Magnetic moments of TmMnB3C (Pbam)

The starting structure is that of GdCoB4 (Pbam), with Gd replaced by Tm, Co replaced by Mn, and the B on one of its sites replaced by C.

Method
VASP relaxed the atoms and the lattice in PBE, with PBE PAW potentials (B, C, Mn_pv, Tm_3), a 520 eV cutoff, Gaussian smearing of 0.1 eV and 5×3×8 k-points along the computed cell's own vectors. The spins are collinear and spin–orbit coupling is left out, so no moment has an orbital part. An atom's moment is the part within a sphere round it, so the atoms' moments needn't add up to the cell's. In a test, such moments on V to Ni lay typically 0.2 to 0.4 μB from measured ordered moments. In a test, a search of spin orders like the one below ended with antiparallel spins for three in four known antiferromagnets, and with parallel ones for seven in eight ferromagnets.

Computing times, on virtual CPUs of a shared server
Method | k-points | Work | Runs | Total CPU time
PBE (VASP) | 5×3×8 | 1 cell of 24 atoms, relaxed | 6 | 2.8 h
A total includes any relaxation, mostly from another method's geometry, and further runs for band edges, spin states, other properties or references, whose cells and meshes can differ.

The 4f electrons of Tm are frozen in the core, as in Tm³⁺, so no computed moment includes theirs. By Hund's rules the free ion has 7 μB, from spin and orbit together, and a crystal's field can lower that. The PBE formation energy is against the pure elements, each relaxed by the same method, and has no fitted corrections. In a test on known compounds, such values lay typically 0.05 eV per atom from measured enthalpies, and over 0.18 in one case of ten. It doesn't show whether the crystal is stable against other compounds.

Results
Net spin moment of the 24-atom cell, without the 4f electrons of Tm: PBE gives 0.00 μB
Formation energy: PBE gives −0.471 eV/atom
Volume: PBE gives 9.04 Å³ per atom

In PBE the state given has antiparallel spins that cancel, and no gap or one of under 0.1 eV. Its spins started with sizes of 4 μB on Mn. The crystal was first relaxed from a start with parallel spins, and two other patterns of signs were then tried at that geometry. The lower lay 10 meV per atom of Mn below the first state, so it was relaxed in its turn and is the one given. The first had parallel spins, with a net moment of 3.88 μB for this cell. An order that wasn't tried may lie lower. The relaxation kept the symmetry of the atoms and their starting spins. Any distortions of under 0.02 Å were then averaged out.

Structure
The crystal is orthorhombic (Pbam). Its 24-atom cell in fractional coordinates:
a, b, c = 5.614, 11.105, 3.48 Å; α, β, γ = 90°, 90°, 90°
B 0.9803 0.8092 0.5
B 0.0197 0.1908 0.5
B 0.4803 0.6908 0.5
B 0.5197 0.3092 0.5
B 0.8792 0.9545 0.5
B 0.1208 0.0455 0.5
B 0.3792 0.5455 0.5
B 0.6208 0.4545 0.5
B 0.7045 0.1777 0.5
B 0.2955 0.8223 0.5
B 0.2045 0.3223 0.5
B 0.7955 0.6777 0.5
C 0.6292 0.0297 0.5
C 0.3708 0.9703 0.5
C 0.1292 0.4703 0.5
C 0.8708 0.5297 0.5
Mn 0.6359 0.5861 0
Mn 0.3641 0.4139 0
Mn 0.1359 0.9139 0
Mn 0.8641 0.0861 0
Tm 0.6314 0.8463 0
Tm 0.3686 0.1537 0
Tm 0.1314 0.6537 0
Tm 0.8686 0.3463 0

Spin moments in μB, without the 4f electrons of Tm, in the same order of atoms:
PBE: 0.01 0.01 −0.01 −0.01 0.03 0.03 −0.03 −0.03 0.01 0.01 −0.01 −0.01 −0.01 −0.01 0.01 0.01 1.03 1.03 −1.03 −1.03 0.01 0.01 −0.01 −0.01